Relaxed structures: Ba6Ni5O15

In Ba6Ni5O15, one Ba atom in 6 (8-fold site) was replaced by Ca, Y or Lu. All runs used one cell of 26 atoms, in which the atoms and the lattice relaxed.

Ca substituting for Ba (8-fold site) in Ba6Ni5O15 (R32), 1 in 6, spin-polarized, relaxed in r2SCAN (VASP):
26
Lattice="4.8947 2.8523 4.2438 -4.8947 2.8523 4.2438 0 -5.626 4.1912" pbc="T T T"
Ni -0.027 0.058 2.651
O 1.455 0.204 3.948
O -0.654 -1.212 3.972
O -0.716 1.324 3.993
Ba -3.176 -0.133 4.235
Ca 1.522 2.852 4.244
Ni 4.839 2.852 4.244
Ni 0.036 0.069 5.133
O 0.579 -4.289 5.701
O -4.109 1.665 5.826
O 3.355 2.772 5.795
Ba -1.632 -2.792 6.33
O 0.755 -1.211 6.342
O -1.391 0.039 6.339
Ba 3.297 0.039 6.339
O 0.755 1.29 6.337
Ba -1.632 2.871 6.349
O 3.355 -2.694 6.884
O -4.109 -1.586 6.853
O 0.579 4.368 6.978
Ni 0.036 0.01 7.546
Ba -3.176 0.212 8.444
O -0.716 -1.245 8.686
O 1.455 -0.126 8.731
O -0.654 1.291 8.707
Ni -0.027 0.021 10.027

Ca substituting for Ba (8-fold site) in Ba6Ni5O15 (R32), 1 in 6, spin-polarized, relaxed in PBEsol (VASP):
26
Lattice="4.8325 2.812 4.2355 -4.8325 2.812 4.2355 0 -5.5673 4.197" pbc="T T T"
Ni -0.025 0.049 2.654
O 1.453 0.184 3.935
O -0.664 -1.212 3.962
O -0.699 1.323 3.974
Ba -3.141 -0.134 4.24
Ca 1.511 2.812 4.236
Ni 4.765 2.812 4.236
Ni 0.035 0.06 5.128
O 0.613 -4.286 5.673
O -4.092 1.598 5.808
O 3.309 2.77 5.758
Ba -1.609 -2.773 6.329
O 0.754 -1.229 6.335
O -1.394 0.028 6.334
Ba 3.248 0.028 6.334
O 0.754 1.285 6.333
Ba -1.609 2.83 6.339
O 3.309 -2.713 6.91
O -4.092 -1.542 6.86
O 0.613 4.343 6.996
Ni 0.035 -0.004 7.54
Ba -3.141 0.19 8.428
O -0.699 -1.267 8.694
O 1.453 -0.127 8.733
O -0.664 1.269 8.707
Ni -0.025 0.008 10.014

Y substituting for Ba (8-fold site) in Ba6Ni5O15 (R32), 1 in 6, spin-polarized, relaxed in r2SCAN (VASP):
26
Lattice="4.9124 2.8375 4.288 -4.9124 2.8375 4.288 0 -5.5348 4.1946" pbc="T T T"
Ni -0.03 0.089 2.646
O -0.588 -1.141 3.982
O -0.603 1.403 4.012
O 1.626 0.314 4.13
Ba -3.15 -0.136 4.277
Y 1.488 2.838 4.288
Ni 4.694 2.838 4.288
Ni 0.091 0.119 5.172
O 0.565 -4.252 5.588
O 3.177 2.862 5.678
O -4.241 1.657 5.778
Ba -1.665 -2.728 6.326
O 0.759 -1.204 6.369
O -1.373 0.07 6.385
Ba 3.309 0.07 6.385
O 0.759 1.344 6.402
Ba -1.665 2.868 6.444
O -4.241 -1.516 6.992
O 3.177 -2.721 7.093
O 0.565 4.392 7.183
Ni 0.091 0.021 7.598
Ba -3.15 0.276 8.493
O 1.626 -0.174 8.64
O -0.603 -1.263 8.759
O -0.588 1.281 8.788
Ni -0.03 0.051 10.125

Y substituting for Ba (8-fold site) in Ba6Ni5O15 (R32), 1 in 6, spin-polarized, relaxed in PBEsol (VASP):
26
Lattice="4.8532 2.799 4.2815 -4.8532 2.799 4.2815 0 -5.4695 4.1949" pbc="T T T"
Ni -0.034 0.084 2.65
O -0.59 -1.144 3.975
O -0.604 1.392 3.999
O 1.62 0.313 4.126
Ba -3.116 -0.134 4.279
Y 1.463 2.799 4.282
Ni 4.647 2.799 4.282
Ni 0.085 0.112 5.169
O 0.571 -4.202 5.597
O 3.139 2.816 5.679
O -4.179 1.62 5.785
Ba -1.649 -2.709 6.315
O 0.756 -1.211 6.362
O -1.373 0.064 6.379
Ba 3.268 0.064 6.379
O 0.756 1.34 6.396
Ba -1.649 2.838 6.442
O -4.179 -1.491 6.973
O 3.139 -2.688 7.079
O 0.571 4.331 7.161
Ni 0.085 0.016 7.589
Ba -3.116 0.263 8.478
O 1.62 -0.185 8.632
O -0.604 -1.264 8.759
O -0.59 1.273 8.783
Ni -0.034 0.044 10.108

Lu substituting for Ba (8-fold site) in Ba6Ni5O15 (R32), 1 in 6, spin-polarized, relaxed in r2SCAN (VASP):
26
Lattice="4.8922 2.8365 4.2892 -4.8922 2.8365 4.2892 0 -5.5364 4.1987" pbc="T T T"
Ni -0.035 0.101 2.649
O -0.589 -1.127 3.982
O -0.6 1.416 4.018
O 1.619 0.348 4.13
Ba -3.144 -0.148 4.281
Lu 1.525 2.836 4.289
Ni 4.768 2.836 4.289
Ni 0.089 0.131 5.176
O 0.543 -4.232 5.598
O 3.149 2.863 5.674
O -4.244 1.653 5.784
Ba -1.648 -2.729 6.331
O 0.757 -1.204 6.362
O -1.374 0.068 6.389
Ba 3.289 0.068 6.389
O 0.757 1.34 6.415
Ba -1.648 2.865 6.446
O -4.244 -1.517 6.993
O 3.149 -2.727 7.103
O 0.543 4.368 7.179
Ni 0.089 0.006 7.601
Ba -3.144 0.284 8.496
O 1.619 -0.211 8.647
O -0.6 -1.279 8.759
O -0.589 1.263 8.795
Ni -0.035 0.035 10.128

Lu substituting for Ba (8-fold site) in Ba6Ni5O15 (R32), 1 in 6, spin-polarized, relaxed in PBEsol (VASP):
26
Lattice="4.8326 2.7952 4.2802 -4.8326 2.7952 4.2802 0 -5.4788 4.205" pbc="T T T"
Ni -0.031 0.091 2.653
O -0.593 -1.134 3.973
O -0.6 1.4 4.003
O 1.611 0.336 4.128
Ba -3.109 -0.148 4.28
Lu 1.503 2.795 4.28
Ni 4.727 2.795 4.28
Ni 0.081 0.117 5.173
O 0.558 -4.197 5.616
O 3.103 2.817 5.675
O -4.181 1.612 5.791
Ba -1.635 -2.72 6.328
O 0.749 -1.217 6.354
O -1.378 0.056 6.383
Ba 3.244 0.056 6.383
O 0.749 1.329 6.412
Ba -1.635 2.832 6.438
O -4.181 -1.501 6.974
O 3.103 -2.705 7.091
O 0.558 4.309 7.149
Ni 0.081 -0.005 7.592
Ba -3.109 0.26 8.485
O 1.611 -0.224 8.637
O -0.6 -1.288 8.762
O -0.593 1.246 8.792
Ni -0.031 0.021 10.113
